Ca4Ag3AuAs4 (Imm2)

Ca4Ag3AuAs4 was derived from CaAuP (P63/mmc) by replacing 75% of the Au by Ag in an ordered pattern, then replacing P by As.

Method
The geometry is from r2SCAN (our DFT code, 500 eV cutoff) under symmetry constraints. Single-point runs followed with LDA (VASP). Values from PBEsol (our DFT code) and the machine-learned potential SevenNet-l3i5 follow a separate relaxation.

Computing times, on virtual CPUs of a shared AMD EPYC server
Method | k-points | One run
r2SCAN (our DFT code) | 7×7×7 | 2.7 min on 2 CPUs
PBEsol (our DFT code) | 7×7×7 | 2.7 min on 1 CPU
LDA (VASP) | 7×7×7 | not given
HSE06 (our DFT code) | 7×7×7 | 79 s on 16 CPUs
SevenNet-l3i5 | n/a | under 1 s on 1 CPU
One run is the wall time to compute the 12-atom cell from scratch, at fixed geometry with those k-points, plus any analysis of its bands, orbitals and charges, which differs between methods.

The density of states is a broadened average over interpolated bands, and can be 20% or more from the value at the Fermi level itself.

Structure
The crystal is orthorhombic (Imm2). Its primitive cell in extended XYZ format, in Å:
12
Lattice="-4.4496 0 0 0 7.6949 0 -2.2248 -3.8474 -7.8328" pbc="T T T"
As -2.225 6.417 -1.958
As -4.45 2.561 -1.958
As -4.45 -2.566 -5.92
As -2.225 1.282 -5.829
Ca -2.225 3.81 -7.818
Ca -2.225 3.881 -0.018
Ca -2.225 3.881 -3.899
Ca -4.45 -0.038 -3.931
Ag -2.225 -1.284 -5.918
Ag -4.45 2.563 -5.831
Ag -2.225 1.292 -1.958
Au -4.45 5.133 -1.958

Stability
At 0 K, r2SCAN finds it unstable, with imaginary vibration at the zone centre (down to 26i cm⁻¹).

Properties
Method | Formation energy (eV/atom) | Volume per atom (Å³) | Density of states within 0.4 eV of E_F (states/eV per atom) | Highest phonon at Γ (cm⁻¹)
r2SCAN | −0.895 | 22.35 | 0.04 | 233
PBEsol | −0.790 | 21.67 | 0.10 | 230
SevenNet-l3i5 | −0.781 | 22.89 | n/a | 194
LDA | n/a | n/a | 0.10 | n/a

It has no band gap in r2SCAN. It has none in HSE06 either.